Relaxed structures: LiZr3

In LiZr3, one Li atom in 8 was replaced by Hf or W. All runs used one cell of 32 atoms, in which the atoms and the lattice relaxed.

LiZr3 (I4/mmm), relaxed in r2SCAN:
{"group": "I4/mmm", "cell": {"a": 4.367, "c": 8.932}, "sites": [["Li", "2b", 0, 0, 0.5], ["Zr", "2a", 0, 0, 0], ["Zr", "4d", 0, 0.5, 0.25]]}

LiZr3 (I4/mmm), relaxed in PBEsol:
{"group": "I4/mmm", "cell": {"a": 4.313, "c": 8.765}, "sites": [["Li", "2b", 0, 0, 0.5], ["Zr", "2a", 0, 0, 0], ["Zr", "4d", 0, 0.5, 0.25]]}

LiZr3 (I4/mmm), relaxed in HSE06:
{"group": "I4/mmm", "cell": {"a": 4.357, "c": 8.959}, "sites": [["Li", "2b", 0, 0, 0.5], ["Zr", "2a", 0, 0, 0], ["Zr", "4d", 0, 0.5, 0.25]]}

Hf substituting for Li in LiZr3 (I4/mmm), 1 in 8, relaxed in r2SCAN:
{"group": "P4/mmm", "cell": {"a": 8.794, "c": 8.953}, "sites": [["Hf", "1c", 0.5, 0.5, 0], ["Li", "1a", 0, 0, 0], ["Li", "2f", 0, 0.5, 0], ["Li", "4k", 0.252, 0.252, 0.5], ["Zr", "1b", 0, 0, 0.5], ["Zr", "1d", 0.5, 0.5, 0.5], ["Zr", "2e", 0, 0.5, 0.5], ["Zr", "4j", 0.2507, 0.2507, 0], ["Zr", "8s", 0, 0.2486, 0.2546], ["Zr", "8t", 0.2469, 0.5, 0.2485]]}

Hf substituting for Li in LiZr3 (I4/mmm), 1 in 8, relaxed in PBEsol:
{"group": "P4/mmm", "cell": {"a": 8.677, "c": 8.791}, "sites": [["Hf", "1c", 0.5, 0.5, 0], ["Li", "1a", 0, 0, 0], ["Li", "2f", 0, 0.5, 0], ["Li", "4k", 0.2513, 0.2513, 0.5], ["Zr", "1b", 0, 0, 0.5], ["Zr", "1d", 0.5, 0.5, 0.5], ["Zr", "2e", 0, 0.5, 0.5], ["Zr", "4j", 0.2506, 0.2506, 0], ["Zr", "8s", 0, 0.2486, 0.2531], ["Zr", "8t", 0.2468, 0.5, 0.25]]}

Hf substituting for Li in LiZr3 (I4/mmm), 1 in 8, relaxed in HSE06:
{"group": "P4/mmm", "cell": {"a": 8.782, "c": 8.967}, "sites": [["Hf", "1c", 0.5, 0.5, 0], ["Li", "1a", 0, 0, 0], ["Li", "2f", 0, 0.5, 0], ["Li", "4k", 0.2527, 0.2527, 0.5], ["Zr", "1b", 0, 0, 0.5], ["Zr", "1d", 0.5, 0.5, 0.5], ["Zr", "2e", 0, 0.5, 0.5], ["Zr", "4j", 0.2506, 0.2506, 0], ["Zr", "8s", 0, 0.2488, 0.2563], ["Zr", "8t", 0.2468, 0.5, 0.2471]]}

W substituting for Li in LiZr3 (I4/mmm), 1 in 8, relaxed in r2SCAN:
{"group": "P4/mmm", "cell": {"a": 8.747, "c": 8.925}, "sites": [["Li", "1a", 0, 0, 0], ["Li", "2f", 0, 0.5, 0], ["Li", "4k", 0.2529, 0.2529, 0.5], ["W", "1c", 0.5, 0.5, 0], ["Zr", "1b", 0, 0, 0.5], ["Zr", "1d", 0.5, 0.5, 0.5], ["Zr", "2e", 0, 0.5, 0.5], ["Zr", "4j", 0.2578, 0.2578, 0], ["Zr", "8s", 0, 0.2501, 0.2549], ["Zr", "8t", 0.2499, 0.5, 0.246]]}

W substituting for Li in LiZr3 (I4/mmm), 1 in 8, relaxed in PBEsol:
{"group": "P4/mmm", "cell": {"a": 8.63, "c": 8.776}, "sites": [["Li", "1a", 0, 0, 0], ["Li", "2f", 0, 0.5, 0], ["Li", "4k", 0.2518, 0.2518, 0.5], ["W", "1c", 0.5, 0.5, 0], ["Zr", "1b", 0, 0, 0.5], ["Zr", "1d", 0.5, 0.5, 0.5], ["Zr", "2e", 0, 0.5, 0.5], ["Zr", "4j", 0.2573, 0.2573, 0], ["Zr", "8s", 0, 0.2496, 0.253], ["Zr", "8t", 0.2497, 0.5, 0.2483]]}

W substituting for Li in LiZr3 (I4/mmm), 1 in 8, relaxed in HSE06:
{"group": "P4/mmm", "cell": {"a": 8.744, "c": 8.922}, "sites": [["Li", "1a", 0, 0, 0], ["Li", "2f", 0, 0.5, 0], ["Li", "4k", 0.254, 0.254, 0.5], ["W", "1c", 0.5, 0.5, 0], ["Zr", "1b", 0, 0, 0.5], ["Zr", "1d", 0.5, 0.5, 0.5], ["Zr", "2e", 0, 0.5, 0.5], ["Zr", "4j", 0.2575, 0.2575, 0], ["Zr", "8s", 0, 0.2507, 0.2575], ["Zr", "8t", 0.25, 0.5, 0.2437]]}
